Relaxed structures: Ti4MoCN4

A uniaxial stress strained Ti4MoCN4 along [010]. Positive strain is tensile. Indices refer to the conventional cell of the ordered crystal (Imm2). The atoms and the rest of the lattice relaxed, so that the only stress is the imposed one.

Ti4MoCN4 (Imm2), +0.75% uniaxial strain along [010], relaxed in PBE:
{"group": "Imm2", "cell": {"a": 3.009, "b": 4.302, "c": 15.198}, "sites": [["C", "2b", 0, 0.5, 0.4004], ["Mo", "2a", 0, 0, 0.601], ["N", "2b", 0, 0.5, 0.2032], ["N", "2b", 0, 0.5, 0.6004], ["N", "2b", 0, 0.5, 0.7987], ["N", "2b", 0, 0.5, 0.9967], ["Ti", "2a", 0, 0, 0.199], ["Ti", "2a", 0, 0, 0.3993], ["Ti", "2a", 0, 0, 0.8021], ["Ti", "2a", 0, 0, 0.9991]]}

Ti4MoCN4 (Imm2), +1.5% uniaxial strain along [010], relaxed in PBE:
{"group": "Imm2", "cell": {"a": 3.006, "b": 4.334, "c": 15.173}, "sites": [["C", "2b", 0, 0.5, 0.4003], ["Mo", "2a", 0, 0, 0.6009], ["N", "2b", 0, 0.5, 0.2031], ["N", "2b", 0, 0.5, 0.6005], ["N", "2b", 0, 0.5, 0.7988], ["N", "2b", 0, 0.5, 0.9967], ["Ti", "2a", 0, 0, 0.1991], ["Ti", "2a", 0, 0, 0.3994], ["Ti", "2a", 0, 0, 0.802], ["Ti", "2a", 0, 0, 0.9992]]}

Ti4MoCN4 (Imm2), +2.25% uniaxial strain along [010], relaxed in PBE:
{"group": "Imm2", "cell": {"a": 3.003, "b": 4.366, "c": 15.149}, "sites": [["C", "2b", 0, 0.5, 0.4004], ["Mo", "2a", 0, 0, 0.6006], ["N", "2b", 0, 0.5, 0.203], ["N", "2b", 0, 0.5, 0.6007], ["N", "2b", 0, 0.5, 0.7989], ["N", "2b", 0, 0.5, 0.9966], ["Ti", "2a", 0, 0, 0.1992], ["Ti", "2a", 0, 0, 0.3994], ["Ti", "2a", 0, 0, 0.8019], ["Ti", "2a", 0, 0, 0.9994]]}

Ti4MoCN4 (Imm2), +2.25% uniaxial strain along [010], other dimensions held, relaxed in PBE:
{"group": "Imm2", "cell": {"a": 3.012, "b": 4.366, "c": 15.223}, "sites": [["C", "2b", 0, 0.5, 0.4003], ["Mo", "2a", 0, 0, 0.6008], ["N", "2b", 0, 0.5, 0.2029], ["N", "2b", 0, 0.5, 0.6006], ["N", "2b", 0, 0.5, 0.7988], ["N", "2b", 0, 0.5, 0.9967], ["Ti", "2a", 0, 0, 0.1991], ["Ti", "2a", 0, 0, 0.3994], ["Ti", "2a", 0, 0, 0.802], ["Ti", "2a", 0, 0, 0.9993]]}
